Relaxed structures: La2PdO2

Films of La2PdO2 with (100) faces were cut to different thicknesses. Each has the bulk's composition, and bare surfaces. Indices refer to the conventional cell of the ordered crystal (I4/mmm). The in-plane lattice was held at the bulk's, and all atoms relaxed.

La2PdO2 (I4/mmm), relaxed in r2SCAN+D3(BJ)-ATM:
{"group": "I4/mmm", "cell": {"a": 3.985, "c": 12.848}, "sites": [["La", "4e", 0, 0, 0.3477], ["O", "4d", 0, 0.5, 0.25], ["Pd", "2a", 0, 0, 0]]}

The (100) surface of La2PdO2 (I4/mmm), 3.9 Å film, relaxed in r2SCAN:
10
Lattice="12.9196 0 0 0 3.9995 0 0 0 14.9739" pbc="T T F"
Pd 0 0 5.738
La 2.213 2 6.393
La 10.706 2 6.393
O 3.401 0 6.483
O 9.519 0 6.483
O 3.059 2 8.491
O 9.861 2 8.491
La 4.246 0 8.581
La 8.673 0 8.581
Pd 6.46 2 9.236

The (100) surface of La2PdO2 (I4/mmm), 3.9 Å film, relaxed in PBEsol:
10
Lattice="12.7566 0 0 0 3.9478 0 0 0 14.9739" pbc="T T F"
Pd 0 0 5.746
La 2.182 1.974 6.394
La 10.575 1.974 6.394
O 3.374 0 6.489
O 9.383 0 6.489
O 3.004 1.974 8.485
O 9.752 1.974 8.485
La 4.197 0 8.58
La 8.56 0 8.58
Pd 6.378 1.974 9.228

The (100) surface of La2PdO2 (I4/mmm), 3.9 Å film, relaxed in r2SCAN+D3(BJ)-ATM:
10
Lattice="12.8481 0 0 0 3.9844 0 0 0 14.9739" pbc="T T F"
Pd 0 0 5.707
La 2.208 1.992 6.381
La 10.64 1.992 6.381
O 3.401 0 6.483
O 9.447 0 6.483
O 3.023 1.992 8.491
O 9.825 1.992 8.491
La 4.216 0 8.593
La 8.632 0 8.593
Pd 6.424 1.992 9.266

The (100) surface of La2PdO2 (I4/mmm), 5.9 Å film, relaxed in r2SCAN:
15
Lattice="12.9196 0 0 0 3.9995 0 0 0 16.9478" pbc="T T F"
O 3.07 0 6.433
O 9.849 0 6.433
La 2.022 2 6.511
La 10.898 2 6.511
Pd 6.46 2 7.186
Pd 0 0 8.474
La 4.415 0 8.474
La 8.504 0 8.474
O 3.119 2 8.474
O 9.801 2 8.474
Pd 6.46 2 9.762
La 2.022 2 10.437
La 10.898 2 10.437
O 3.07 0 10.514
O 9.849 0 10.514

The (100) surface of La2PdO2 (I4/mmm), 5.9 Å film, relaxed in PBEsol:
15
Lattice="12.7566 0 0 0 3.9478 0 0 0 16.9478" pbc="T T F"
O 3.03 0 6.448
O 9.727 0 6.448
La 1.977 1.974 6.539
La 10.779 1.974 6.539
Pd 6.378 1.974 7.19
Pd 0 0 8.474
La 4.376 0 8.474
La 8.38 0 8.474
O 3.075 1.974 8.474
O 9.681 1.974 8.474
Pd 6.378 1.974 9.758
La 1.977 1.974 10.409
La 10.779 1.974 10.409
O 3.03 0 10.5
O 9.727 0 10.5

The (100) surface of La2PdO2 (I4/mmm), 5.9 Å film, relaxed in r2SCAN+D3(BJ)-ATM:
15
Lattice="12.8481 0 0 0 3.9844 0 0 0 16.9478" pbc="T T F"
O 3.065 0 6.427
O 9.783 0 6.427
La 2.009 1.992 6.504
La 10.839 1.992 6.504
Pd 6.424 1.992 7.184
Pd 0 0 8.474
La 4.395 0 8.474
La 8.453 0 8.474
O 3.091 1.992 8.474
O 9.757 1.992 8.474
Pd 6.424 1.992 9.764
La 2.009 1.992 10.444
La 10.839 1.992 10.444
O 3.065 0 10.521
O 9.783 0 10.521

The (100) surface of La2PdO2 (I4/mmm), 7.9 Å film, relaxed in r2SCAN:
20
Lattice="12.9196 0 0 0 3.9995 0 0 0 18.9217" pbc="T T F"
O 3.382 0 6.302
O 9.538 0 6.302
La 2.21 2 6.292
La 10.709 2 6.292
Pd 0 0 6.79
La 4.434 0 8.415
La 8.485 0 8.415
O 3.108 2 8.391
O 9.811 2 8.391
Pd 0 0 9.449
Pd 6.46 2 9.472
O 3.351 0 10.53
O 9.568 0 10.53
La 2.026 2 10.507
La 10.894 2 10.507
Pd 6.46 2 12.131
La 4.25 0 12.63
La 8.67 0 12.63
O 3.078 2 12.62
O 9.841 2 12.62

The (100) surface of La2PdO2 (I4/mmm), 7.9 Å film, relaxed in PBEsol:
20
Lattice="12.7566 0 0 0 3.9478 0 0 0 18.9217" pbc="T T F"
O 3.366 0 6.336
O 9.391 0 6.336
La 2.187 1.974 6.324
La 10.569 1.974 6.324
Pd 0 0 6.739
La 4.399 0 8.44
La 8.357 0 8.44
O 3.083 1.974 8.406
O 9.673 1.974 8.406
Pd 0 0 9.381
Pd 6.378 1.974 9.541
O 3.295 0 10.516
O 9.461 0 10.516
La 1.979 1.974 10.482
La 10.778 1.974 10.482
Pd 6.378 1.974 12.182
La 4.191 0 12.598
La 8.566 0 12.598
O 3.013 1.974 12.586
O 9.744 1.974 12.586

The (100) surface of La2PdO2 (I4/mmm), 7.9 Å film, relaxed in r2SCAN+D3(BJ)-ATM:
20
Lattice="12.8481 0 0 0 3.9844 0 0 0 18.9217" pbc="T T F"
O 3.383 0 6.299
O 9.465 0 6.299
La 2.206 1.992 6.285
La 10.642 1.992 6.285
Pd 0 0 6.776
La 4.418 0 8.42
La 8.43 0 8.42
O 3.089 1.992 8.39
O 9.759 1.992 8.39
Pd 0 0 9.429
Pd 6.424 1.992 9.493
O 3.335 0 10.531
O 9.513 0 10.531
La 2.006 1.992 10.501
La 10.842 1.992 10.501
Pd 6.424 1.992 12.145
La 4.218 0 12.636
La 8.63 0 12.636
O 3.041 1.992 12.623
O 9.807 1.992 12.623
